Relaxed structures: Ba3TaTi2O9

A uniaxial stress strained Ba3TaTi2O9 along [001]. Positive strain is tensile. The atoms and the rest of the lattice relaxed, so that the only stress is the imposed one.

Ba3TaTi2O9 (Cmmm), -1% uniaxial strain along [001], relaxed in PBEsol:
{"group": "Cmmm", "cell": {"a": 5.687, "b": 17.057, "c": 3.971}, "sites": [["Ba", "2d", 0, 0, 0.5], ["Ba", "4j", 0, 0.3291, 0.5], ["O", "2c", 0, 0.5, 0.5], ["O", "4e", 0.25, 0.25, 0], ["O", "4j", 0, 0.1661, 0.5], ["O", "8p", 0.2485, 0.4174, 0], ["Ta", "2b", 0, 0.5, 0], ["Ti", "4i", 0, 0.1688, 0]]}

Ba3TaTi2O9 (Cmmm), -0.5% uniaxial strain along [001], relaxed in PBEsol:
{"group": "Cmmm", "cell": {"a": 5.68, "b": 17.035, "c": 3.991}, "sites": [["Ba", "2d", 0, 0, 0.5], ["Ba", "4j", 0, 0.3291, 0.5], ["O", "2c", 0, 0.5, 0.5], ["O", "4e", 0.25, 0.25, 0], ["O", "4j", 0, 0.1662, 0.5], ["O", "8p", 0.2486, 0.4174, 0], ["Ta", "2b", 0, 0.5, 0], ["Ti", "4i", 0, 0.1688, 0]]}

Ba3TaTi2O9 (Cmmm), +0.5% uniaxial strain along [001], relaxed in PBEsol:
{"group": "Cmmm", "cell": {"a": 5.665, "b": 16.992, "c": 4.031}, "sites": [["Ba", "2d", 0, 0, 0.5], ["Ba", "4j", 0, 0.329, 0.5], ["O", "2c", 0, 0.5, 0.5], ["O", "4e", 0.25, 0.25, 0], ["O", "4j", 0, 0.1663, 0.5], ["O", "8p", 0.2489, 0.4173, 0], ["Ta", "2b", 0, 0.5, 0], ["Ti", "4i", 0, 0.1689, 0]]}

Ba3TaTi2O9 (Cmmm), +1% uniaxial strain along [001], relaxed in PBEsol:
{"group": "Cmmm", "cell": {"a": 5.658, "b": 16.972, "c": 4.051}, "sites": [["Ba", "2d", 0, 0, 0.5], ["Ba", "4j", 0, 0.329, 0.5], ["O", "2c", 0, 0.5, 0.5], ["O", "4e", 0.25, 0.25, 0], ["O", "4j", 0, 0.1663, 0.5], ["O", "8p", 0.249, 0.4173, 0], ["Ta", "2b", 0, 0.5, 0], ["Ti", "4i", 0, 0.1689, 0]]}

Ba3TaTi2O9 (Cmmm), +1% uniaxial strain along [001], other dimensions held, relaxed in PBEsol:
{"group": "Cmmm", "cell": {"a": 5.672, "b": 17.013, "c": 4.051}, "sites": [["Ba", "2d", 0, 0, 0.5], ["Ba", "4j", 0, 0.329, 0.5], ["O", "2c", 0, 0.5, 0.5], ["O", "4e", 0.25, 0.25, 0], ["O", "4j", 0, 0.1663, 0.5], ["O", "8p", 0.2488, 0.4173, 0], ["Ta", "2b", 0, 0.5, 0], ["Ti", "4i", 0, 0.1689, 0]]}
